Relaxed structures: GeTe

Hydrostatic pressure was applied to GeTe. The atoms and the lattice relaxed at each pressure.

GeTe (Fm-3m), unstable to distortion according to a learned potential, relaxed in WC (ABINIT):
{"group": "Fm-3m", "cell": {"a": 5.918}, "sites": [["Ge", "4a", 0, 0, 0], ["Te", "4b", 0, 0, 0.5]]}

GeTe (Fm-3m), unstable to distortion according to a learned potential, relaxed in SCAN+rVV10 (VASP):
{"group": "Fm-3m", "cell": {"a": 5.908}, "sites": [["Ge", "4a", 0, 0, 0], ["Te", "4b", 0, 0, 0.5]]}

GeTe (Fm-3m), unstable to distortion according to a learned potential, relaxed in LDA (CP2K):
{"group": "Fm-3m", "cell": {"a": 5.888}, "sites": [["Ge", "4a", 0, 0, 0], ["Te", "4b", 0, 0, 0.5]]}

GeTe (Fm-3m), at 2 GPa, relaxed in WC (ABINIT):
{"group": "Fm-3m", "cell": {"a": 5.855}, "sites": [["Ge", "4a", 0, 0, 0], ["Te", "4b", 0, 0, 0.5]]}

GeTe (Fm-3m), at 2 GPa, relaxed in SCAN+rVV10 (VASP):
{"group": "Fm-3m", "cell": {"a": 5.845}, "sites": [["Ge", "4a", 0, 0, 0], ["Te", "4b", 0, 0, 0.5]]}

GeTe (Fm-3m), at 2 GPa, relaxed in LDA (CP2K):
{"group": "Fm-3m", "cell": {"a": 5.826}, "sites": [["Ge", "4a", 0, 0, 0], ["Te", "4b", 0, 0, 0.5]]}

GeTe (Fm-3m), at 4 GPa, relaxed in WC (ABINIT):
{"group": "Fm-3m", "cell": {"a": 5.799}, "sites": [["Ge", "4a", 0, 0, 0], ["Te", "4b", 0, 0, 0.5]]}

GeTe (Fm-3m), at 4 GPa, relaxed in SCAN+rVV10 (VASP):
{"group": "Fm-3m", "cell": {"a": 5.788}, "sites": [["Ge", "4a", 0, 0, 0], ["Te", "4b", 0, 0, 0.5]]}

GeTe (Fm-3m), at 4 GPa, relaxed in LDA (CP2K):
{"group": "Fm-3m", "cell": {"a": 5.771}, "sites": [["Ge", "4a", 0, 0, 0], ["Te", "4b", 0, 0, 0.5]]}

GeTe (Fm-3m), at 8 GPa, relaxed in PBEsol (GPAW):
{"group": "Fm-3m", "cell": {"a": 5.673}, "sites": [["Ge", "4a", 0, 0, 0], ["Te", "4b", 0, 0, 0.5]]}

GeTe (Fm-3m), at 8 GPa, relaxed in WC (ABINIT):
{"group": "Fm-3m", "cell": {"a": 5.705}, "sites": [["Ge", "4a", 0, 0, 0], ["Te", "4b", 0, 0, 0.5]]}

GeTe (Fm-3m), at 8 GPa, relaxed in SCAN+rVV10 (VASP):
{"group": "Fm-3m", "cell": {"a": 5.676}, "sites": [["Ge", "4a", 0, 0, 0], ["Te", "4b", 0, 0, 0.5]]}

GeTe (Fm-3m), at 8 GPa, relaxed in LDA (CP2K):
{"group": "Fm-3m", "cell": {"a": 5.666}, "sites": [["Ge", "4a", 0, 0, 0], ["Te", "4b", 0, 0, 0.5]]}
